Relaxed structures: SnZnO2

In SnZnO2, every Zn atom was replaced by Mg, Cu or Cd. Each began in the structure of SnZnO2, and the atoms and the lattice relaxed within its symmetry.

SnMgO2 (Imma), unstable to distortion according to a learned potential, relaxed in rev-vdW-DF2 (VASP):
{"group": "Imma", "cell": {"a": 5.52, "b": 5.575, "c": 8.807}, "sites": [["Mg", "4e", 0, 0.25, 0.2132], ["O", "8g", 0.25, 0.0035, 0.75], ["Sn", "4e", 0, 0.25, 0.627]]}

SnCuO2 (Imma), spin-polarized, relaxed in rev-vdW-DF2 (VASP):
{"group": "Imma", "cell": {"a": 5.36, "b": 5.457, "c": 9.378}, "sites": [["Cu", "4e", 0, 0.25, 0.2173], ["O", "8g", 0.25, 0.003, 0.75], ["Sn", "4e", 0, 0.25, 0.6211]]}

SnCdO2 (Imma), unstable to distortion according to a learned potential, relaxed in rev-vdW-DF2 (VASP):
{"group": "Imma", "cell": {"a": 5.555, "b": 5.843, "c": 8.567}, "sites": [["Cd", "4e", 0, 0.25, 0.1559], ["O", "8g", 0.25, 0.0221, 0.75], ["Sn", "4e", 0, 0.25, 0.6249]]}

SnCdO2 (Imma), held on the lattice of SnZnO2, relaxed in rev-vdW-DF2 (VASP):
{"group": "Imma", "cell": {"a": 5.488, "b": 5.571, "c": 9.031}, "sites": [["Cd", "4e", 0, 0.25, 0.145], ["O", "8g", 0.25, 0.0181, 0.75], ["Sn", "4e", 0, 0.25, 0.6297]]}
